Relaxed structures: Ti3Co2Cu2

In Ti3Co2Cu2 at 3 GPa, every Ti atom was replaced by Al, Nb or Hf. Each began in the structure of Ti3Co2Cu2, and the atoms and the lattice relaxed at 3 GPa within its symmetry.

Ti3Co2Cu2 (I4/mmm), at 3 GPa, spin-polarized, relaxed in r2SCAN (VASP):
{"group": "I4/mmm", "cell": {"a": 3.02, "c": 20.191}, "sites": [["Co", "4e", 0, 0, 0.4318], ["Cu", "4e", 0, 0, 0.1331], ["Ti", "2a", 0, 0, 0], ["Ti", "4e", 0, 0, 0.293]]}

Al3Co2Cu2 (I4/mmm), at 3 GPa, relaxed in r2SCAN (VASP):
{"group": "I4/mmm", "cell": {"a": 2.964, "c": 19.061}, "sites": [["Al", "2a", 0, 0, 0], ["Al", "4e", 0, 0, 0.2957], ["Co", "4e", 0, 0, 0.4307], ["Cu", "4e", 0, 0, 0.1397]]}

Al3Co2Cu2 (I4/mmm), at 3 GPa, relaxed in PBEsol (VASP):
{"group": "I4/mmm", "cell": {"a": 2.984, "c": 18.805}, "sites": [["Al", "2a", 0, 0, 0], ["Al", "4e", 0, 0, 0.2961], ["Co", "4e", 0, 0, 0.4306], ["Cu", "4e", 0, 0, 0.1396]]}

Nb3Co2Cu2 (I4/mmm), at 3 GPa, spin-polarized, relaxed in r2SCAN (VASP):
{"group": "I4/mmm", "cell": {"a": 3.17, "c": 19.487}, "sites": [["Co", "4e", 0, 0, 0.4271], ["Cu", "4e", 0, 0, 0.1339], ["Nb", "2a", 0, 0, 0], ["Nb", "4e", 0, 0, 0.2966]]}

Nb3Co2Cu2 (I4/mmm), at 3 GPa, spin-polarized, relaxed in PBEsol (VASP):
{"group": "I4/mmm", "cell": {"a": 3.095, "c": 19.852}, "sites": [["Co", "4e", 0, 0, 0.43], ["Cu", "4e", 0, 0, 0.1312], ["Nb", "2a", 0, 0, 0], ["Nb", "4e", 0, 0, 0.2979]]}

Hf3Co2Cu2 (I4/mmm), at 3 GPa, spin-polarized, relaxed in r2SCAN (VASP):
{"group": "I4/mmm", "cell": {"a": 3.179, "c": 21.033}, "sites": [["Co", "4e", 0, 0, 0.4303], ["Cu", "4e", 0, 0, 0.1284], ["Hf", "2a", 0, 0, 0], ["Hf", "4e", 0, 0, 0.2972]]}

Hf3Co2Cu2 (I4/mmm), at 3 GPa, spin-polarized, relaxed in PBEsol (VASP):
{"group": "I4/mmm", "cell": {"a": 3.146, "c": 20.717}, "sites": [["Co", "4e", 0, 0, 0.43], ["Cu", "4e", 0, 0, 0.1286], ["Hf", "2a", 0, 0, 0], ["Hf", "4e", 0, 0, 0.2981]]}
